Relaxed structures: Na3CrO4

In Na3CrO4, every Cr atom was replaced by Mo or W. Each began in the structure of Na3CrO4, and the atoms and the lattice relaxed within its symmetry.

Na3MoO4 (I-42m), held on the lattice of Na3CrO4, spin-polarized, relaxed in PBEsol (VASP):
{"group": "I-42m", "cell": {"a": 5.797, "c": 6.504}, "sites": [["Mo", "2b", 0, 0, 0.5], ["Na", "2a", 0, 0, 0], ["Na", "4d", 0, 0.5, 0.25], ["O", "8i", 0.202, 0.202, 0.3799]]}
